Relaxed structures: Ba2In2Bi2P

In Ba2In2Bi2P, one Bi atom in 8 was replaced by Si, Sn or Sb. All runs used one cell of 28 atoms, in which the atoms and the lattice relaxed.

Ba2In2Bi2P (C2/m), relaxed in r2SCAN:
{"group": "C2/m", "cell": {"a": 13.168, "b": 4.376, "c": 8.694, "beta": 110.85}, "sites": [["Ba", "4i", 0.0036, 0.5, 0.2636], ["Bi", "4i", 0.2108, 0, 0.6153], ["In", "4i", 0.2116, 0, 0.1027], ["P", "2a", 0, 0, 0]]}

Ba2In2Bi2P (C2/m), relaxed in PBEsol:
{"group": "C2/m", "cell": {"a": 13.016, "b": 4.306, "c": 8.543, "beta": 110.7}, "sites": [["Ba", "4i", 0.0036, 0.5, 0.2648], ["Bi", "4i", 0.2094, 0, 0.6131], ["In", "4i", 0.2121, 0, 0.1016], ["P", "2a", 0, 0, 0]]}

Ba2In2Bi2P (C2/m), relaxed in HSE06:
{"group": "C2/m", "cell": {"a": 13.176, "b": 4.36, "c": 8.687, "beta": 110.73}, "sites": [["Ba", "4i", 0.0034, 0.5, 0.2624], ["Bi", "4i", 0.2118, 0, 0.6139], ["In", "4i", 0.2111, 0, 0.1031], ["P", "2a", 0, 0, 0]]}

Si substituting for Bi in Ba2In2Bi2P (C2/m), 1 in 8, relaxed in r2SCAN:
28
Lattice="0 8.6988 0 3.0524 4.3494 -8.0307 -13.1485 0 -0.0355" pbc="T T T"
P -3.548 6.528 -8.012
P -10.078 8.699 -8.045
P -3.548 10.87 -8.012
In -7.583 4.349 -7.366
In -1.058 6.547 -7.243
In -1.058 10.85 -7.243
In -7.66 8.699 -7.103
Ba -4.308 4.349 -5.9
Ba -10.861 6.492 -5.913
Ba -4.302 8.699 -5.882
Ba -10.861 10.906 -5.913
Bi -0.892 4.349 -4.977
Bi -0.892 8.699 -4.946
Bi -7.546 6.313 -4.791
Bi -7.546 11.085 -4.791
Si -9.145 4.349 -3.231
Bi -2.626 2.178 -3.098
Bi -2.626 6.521 -3.098
Bi -9.235 8.699 -3.061
Ba 0.778 2.192 -2.143
Ba -5.79 4.349 -2.121
Ba 0.778 6.506 -2.143
Ba -5.84 8.699 -2.111
In -8.964 2.444 -1.074
In -8.964 6.255 -1.074
In -2.448 4.349 -0.812
In -2.465 8.699 -0.837
P -0.002 8.699 -0.019

Si substituting for Bi in Ba2In2Bi2P (C2/m), 1 in 8, relaxed in PBEsol:
28
Lattice="0 8.5652 0 2.9791 4.2826 -7.8891 -12.9748 0 -0.0889" pbc="T T T"
P -9.973 8.565 -7.961
P -3.547 6.417 -7.885
P -3.547 10.713 -7.885
In -7.46 4.283 -7.35
In -1.072 6.444 -7.145
In -1.072 10.686 -7.145
In -7.586 8.565 -6.978
Ba -10.741 6.392 -5.857
Ba -10.741 10.738 -5.857
Ba -4.281 4.283 -5.791
Ba -4.282 8.565 -5.79
Bi -0.887 4.283 -4.89
Bi -0.89 8.565 -4.858
Bi -7.455 6.189 -4.741
Bi -7.455 10.942 -4.741
Si -9.073 4.283 -3.213
Bi -2.615 2.144 -3.071
Bi -2.615 6.421 -3.071
Bi -9.125 8.565 -3.094
Ba 0.77 2.164 -2.119
Ba -5.731 4.283 -2.102
Ba 0.77 6.401 -2.119
Ba -5.774 8.565 -2.109
In -8.87 2.414 -1.083
In -8.87 6.151 -1.083
In -2.42 4.283 -0.799
In -2.432 8.565 -0.823
P -12.96 8.565 -0.11

Si substituting for Bi in Ba2In2Bi2P (C2/m), 1 in 8, relaxed in HSE06:
28
Lattice="0 8.6842 0 3.0396 4.3421 -8.0332 -13.1486 0 -0.0567" pbc="T T T"
P -10.085 8.684 -8.074
P -3.564 6.514 -8.02
P -3.564 10.855 -8.02
In -7.586 4.342 -7.408
In -1.075 6.538 -7.254
In -1.075 10.831 -7.254
In -7.686 8.684 -7.078
Ba -10.866 6.482 -5.952
Ba -10.866 10.887 -5.952
Ba -4.314 4.342 -5.916
Ba -4.305 8.684 -5.906
Bi -0.915 4.342 -4.979
Bi -0.917 8.684 -4.94
Bi -7.578 6.253 -4.768
Bi -7.578 11.115 -4.768
Si -9.169 4.342 -3.244
Bi -2.611 2.178 -3.121
Bi -2.611 6.506 -3.121
Bi -9.218 8.684 -3.122
Ba 0.774 2.188 -2.139
Ba -5.796 4.342 -2.115
Ba 0.774 6.496 -2.139
Ba -5.849 8.684 -2.11
In -8.958 2.429 -1.099
In -8.958 6.255 -1.099
In -2.455 8.684 -0.853
In -2.439 4.342 -0.819
P 0.003 8.684 -0.023

Sn substituting for Bi in Ba2In2Bi2P (C2/m), 1 in 8, relaxed in r2SCAN:
28
Lattice="0 8.7498 0 3.0385 4.3749 -8.0702 -13.1557 0 -0.0615" pbc="T T T"
P -3.547 6.563 -8.063
P -3.547 10.937 -8.063
In -7.617 4.375 -7.359
In -1.068 6.566 -7.264
In -1.068 10.934 -7.264
In -7.668 8.75 -7.231
Ba -10.878 6.553 -6.013
Ba -10.878 10.947 -6.013
Ba -4.308 4.375 -5.945
Ba -4.314 8.75 -5.933
Bi -0.912 4.375 -4.985
Bi -0.91 8.75 -4.983
Bi -7.507 6.455 -4.924
Bi -7.507 11.044 -4.924
Sn -9.248 4.375 -3.249
Bi -2.638 2.186 -3.111
Bi -2.638 6.564 -3.111
Bi -9.216 8.75 -3.129
Ba 0.763 2.19 -2.163
Ba 0.763 6.559 -2.163
Ba -5.811 4.375 -2.134
Ba -5.83 8.75 -2.13
In -8.997 2.306 -0.963
In -8.997 6.444 -0.963
In -2.465 4.375 -0.829
In -2.465 8.75 -0.838
P -13.138 4.375 -0.077
P 0.009 8.75 -0.022

Sn substituting for Bi in Ba2In2Bi2P (C2/m), 1 in 8, relaxed in PBEsol:
28
Lattice="0 8.6057 0 2.985 4.3028 -7.9365 -12.9993 0 -0.0889" pbc="T T T"
P -3.524 6.451 -7.94
P -3.524 10.76 -7.94
In -7.515 4.303 -7.295
In -1.063 6.457 -7.163
In -1.063 10.754 -7.163
In -7.585 8.606 -7.123
Ba -10.764 6.448 -5.931
Ba -10.764 10.763 -5.931
Ba -4.274 4.303 -5.846
Ba -4.282 8.606 -5.839
Bi -0.896 4.303 -4.893
Bi -7.415 6.345 -4.859
Bi -0.901 8.606 -4.889
Bi -7.415 10.866 -4.859
Sn -9.171 4.303 -3.218
Bi -2.624 2.152 -3.085
Bi -2.624 6.454 -3.085
Bi -9.12 8.606 -3.122
Ba 0.754 2.154 -2.133
Ba -5.751 4.303 -2.117
Ba 0.754 6.452 -2.133
Ba -5.764 8.606 -2.119
In -8.907 2.279 -0.957
In -8.907 6.327 -0.957
In -2.445 4.303 -0.812
In -2.441 8.606 -0.822
P -12.982 4.303 -0.106
P -12.987 8.606 -0.105

Sn substituting for Bi in Ba2In2Bi2P (C2/m), 1 in 8, relaxed in HSE06:
28
Lattice="0 8.7233 0 3.0367 4.3616 -8.0687 -13.1709 0 -0.0702" pbc="T T T"
P -3.555 6.543 -8.065
P -3.555 10.903 -8.065
In -7.635 4.362 -7.368
In -1.079 6.546 -7.264
In -1.079 10.901 -7.264
In -7.691 8.723 -7.223
Ba -4.315 4.362 -5.958
Ba -10.892 6.533 -6.031
Ba -10.892 10.914 -6.031
Ba -4.317 8.723 -5.946
Bi -0.933 4.362 -4.977
Bi -0.931 8.723 -4.973
Bi -7.534 6.429 -4.917
Bi -7.534 11.017 -4.917
Sn -9.26 4.362 -3.261
Bi -2.627 2.18 -3.125
Bi -2.627 6.543 -3.125
Bi -9.211 8.723 -3.144
Ba 0.758 2.183 -2.153
Ba 0.758 6.54 -2.153
Ba -5.822 4.362 -2.13
Ba -5.84 8.723 -2.122
In -8.997 2.302 -0.975
In -8.997 6.421 -0.975
In -2.461 4.362 -0.834
In -2.461 8.723 -0.844
P -13.154 4.362 -0.086
P 0.008 8.723 -0.022

Sb substituting for Bi in Ba2In2Bi2P (C2/m), 1 in 8, relaxed in r2SCAN:
28
Lattice="0 8.7247 0 3.0942 4.3623 -8.1102 -13.161 0 0.0262" pbc="T T T"
P -10.069 8.725 -8.065
In -7.593 4.362 -7.274
In -1.016 6.557 -7.282
In -1.016 10.892 -7.282
In -7.599 8.725 -7.227
Ba -4.26 4.362 -5.968
Ba -4.252 8.725 -5.956
Ba -10.833 6.532 -5.926
Ba -10.833 10.918 -5.926
Bi -0.868 4.362 -4.997
Bi -0.862 8.725 -4.978
Bi -7.467 6.532 -4.943
Bi -7.467 10.917 -4.943
Bi -2.611 2.186 -3.122
Sb -9.199 4.362 -3.089
Bi -2.611 6.538 -3.122
Bi -9.206 8.725 -3.079
Ba 0.78 2.195 -2.135
Ba -5.831 4.362 -2.144
Ba 0.78 6.529 -2.135
Ba -5.813 8.725 -2.128
In -9.046 2.24 -0.848
In -2.464 4.362 -0.83
In -9.046 6.485 -0.848
In -2.463 8.725 -0.836
P -6.584 2.185 0.008
P -6.584 6.54 0.008
P 0.001 8.725 -0.002

Sb substituting for Bi in Ba2In2Bi2P (C2/m), 1 in 8, relaxed in PBEsol:
28
Lattice="0 8.5863 0 3.035 4.2931 -7.9718 -13.0071 0 -0.0117" pbc="T T T"
P -9.972 8.586 -7.966
In -7.506 4.293 -7.202
In -1.017 6.452 -7.177
In -1.017 10.72 -7.177
In -7.524 8.586 -7.133
Ba -4.233 4.293 -5.868
Ba -10.727 6.427 -5.854
Ba -4.224 8.586 -5.862
Ba -10.727 10.745 -5.854
Bi -0.862 4.293 -4.903
Bi -7.385 6.416 -4.867
Bi -0.856 8.586 -4.884
Bi -7.385 10.756 -4.867
Bi -2.601 2.151 -3.094
Sb -9.106 4.293 -3.094
Bi -2.601 6.435 -3.094
Bi -9.117 8.586 -3.074
Ba 0.769 2.16 -2.11
Ba -5.764 4.293 -2.13
Ba 0.769 6.426 -2.11
Ba -5.748 8.586 -2.119
In -8.952 2.209 -0.853
In -8.952 6.378 -0.853
In -2.445 4.293 -0.814
In -2.445 8.586 -0.818
P -6.509 2.148 -0.007
P -6.509 6.438 -0.007
P -13.004 8.586 -0.015

Sb substituting for Bi in Ba2In2Bi2P (C2/m), 1 in 8, relaxed in HSE06:
28
Lattice="0 8.6927 0 3.0829 4.3463 -8.1127 -13.1671 0 0.0054" pbc="T T T"
P -10.084 8.693 -8.091
In -7.61 4.346 -7.294
In -1.036 6.535 -7.29
In -1.036 10.851 -7.29
In -7.621 8.693 -7.242
Ba -4.27 4.346 -5.988
Ba -10.847 6.509 -5.961
Ba -4.262 8.693 -5.977
Ba -10.847 10.876 -5.961
Bi -0.893 4.346 -4.996
Bi -0.888 8.693 -4.976
Bi -7.501 6.504 -4.941
Bi -7.501 10.882 -4.941
Bi -2.599 2.178 -3.139
Sb -9.185 4.346 -3.122
Bi -2.599 6.514 -3.139
Bi -9.201 8.693 -3.1
Ba 0.776 2.185 -2.126
Ba -5.836 4.346 -2.143
Ba 0.776 6.507 -2.126
Ba -5.823 8.693 -2.128
In -9.044 2.238 -0.867
In -9.044 6.454 -0.867
In -2.457 4.346 -0.838
In -2.457 8.693 -0.842
P 0.001 0 -0.001
P -6.588 2.177 -0.001
P -6.588 6.516 -0.001
